Computed properties of Cd2Ge2PBiAs2 (C2)

Cd2Ge2PBiAs2 was built from Cd2Ge2PAs3 (C2) by replacing 33.3% of the As by Bi in an ordered pattern.

We optimised the atoms and lattice with plane-wave PBEsol in VASP, keeping the symmetry. We then ran r2SCAN (GPAW) and TASK (GPAW) on the result. For comparison we relaxed it with the machine-learned potential PET-OMat-S.

Computing times, on virtual CPUs of a shared Intel Xeon server
Method | k-points | One run
PBEsol (VASP) | 8×8×8 | not given
r2SCAN (GPAW) | 8×8×8 | 9.8 min on 8 CPUs
TASK (GPAW) | 8×8×8 | 7.6 min on 8 CPUs
PET-OMat-S | n/a | under 1 s on 1 CPU
One run is the wall time to compute the 8-atom cell from scratch, at fixed geometry with those k-points, plus any analysis of its bands, orbitals and charges, which differs between methods.

Spin-orbit coupling is left out of the properties listed below, though the crystal holds Bi. The formation energy's elemental references include orthorhombic P. TASK is a meta-GGA for band gaps, whose exchange depends strongly on the kinetic energy density, with LDA correlation.

The crystal is monoclinic (C2). Its primitive cell in extended XYZ format, in Å:
8
Lattice="6.4038 -3.0067 -0.0022 6.4038 3.0067 -0.0022 -2.7514 0 5.449" pbc="T T T"
P 5.028 1.4 2.722
Ge 6.943 0.169 2.127
Ge 3.113 0.169 3.318
Bi 6.404 -1.405 -0.002
As 7.65 -1.36 3.947
As 2.406 -1.36 1.498
Cd -0.61 -0.102 4.606
Cd 10.666 -0.102 0.839

Property | Method and value
Band gap (eV) | r2SCAN gives 0.00, TASK gives 0.27
Formation energy (eV/atom) | PBEsol gives 0.019, PET-OMat-S gives −0.004
Volume per atom (Å³) | PBEsol gives 26.22, PET-OMat-S gives 27.67
Bulk modulus (GPa) | PET-OMat-S gives 47

At 0 K, PET-OMat-S finds no imaginary vibration in a supercell of 64 atoms. Its PBEsol energy of mixing from Cd2Ge2PAs3 and Cd2Ge2PBi3 in the C2 structure is +13 meV/atom.